Trigonal Zn2Hf7O16 from first principles

This crystal was derived from Ca2Hf7O16 (R-3) by replacing Ca by Zn.

VASP relaxed the cell in r2SCAN, with PBE PAW potentials (O, Zn, Hf_pv), a 520 eV cutoff, Gaussian smearing of 0.02 eV. That geometry also served for the hybrid HSE06 (VASP). A copy was also relaxed with PBEsol (VASP) and the machine-learned potential SevenNet-0.

Computing times, on virtual CPUs of a shared Intel Xeon server
Method | k-points | One run
r2SCAN (VASP) | 4×4×4 | 3.4 min on 12 CPUs
PBEsol (VASP) | 4×4×4 | 2.4 min on 4 CPUs
HSE06 (VASP) | 2×2×2 | 8.5 min on 16 CPUs
SevenNet-0 | n/a | 1.1 s on 1 CPU
One run is the wall time to compute the 25-atom cell from scratch, at fixed geometry with those k-points, plus any analysis of its bands, orbitals and charges, which differs between methods.

data_Zn2Hf7O16
_symmetry_space_group_name_H-M 'R-3'
_symmetry_Int_Tables_number 148
_cell_length_a 6.272
_cell_length_b 6.272
_cell_length_c 25.655
_cell_angle_alpha 90
_cell_angle_beta 90
_cell_angle_gamma 120
loop_
_atom_site_label
_atom_site_fract_x
_atom_site_fract_y
_atom_site_fract_z
O1 0 0 0.2202
O2 0 0 0.4071
O3 0.3267 0.0981 0.0403
O4 0.3959 0.0283 0.1976
Zn1 0 0 0.3264
Hf1 0 0 0
Hf2 0.0029 0.3805 0.1116

Zn has 4 O at 2.07 to 2.08 Å.

Band gap (eV): r2SCAN gives 3.80, HSE06 gives 4.88, PBEsol gives 3.14
Formation energy (eV/atom): r2SCAN gives −3.451, PBEsol gives −3.218, SevenNet-0 gives −3.140
Volume per atom (Å³): r2SCAN gives 11.65, PBEsol gives 11.56, SevenNet-0 gives 12.02
Bulk modulus (GPa): SevenNet-0 gives 182
Harmonic-mean electron mass (m_e): r2SCAN gives 0.532, PBEsol gives 0.496
Harmonic-mean hole mass (m_e): PBEsol gives 4.61

In r2SCAN the gap is nearly direct; the valence edge is mainly O p; the conduction edge is mainly Zn s, Hf d and O s.

At 0 K, SevenNet-0 finds no imaginary vibration at the zone centre.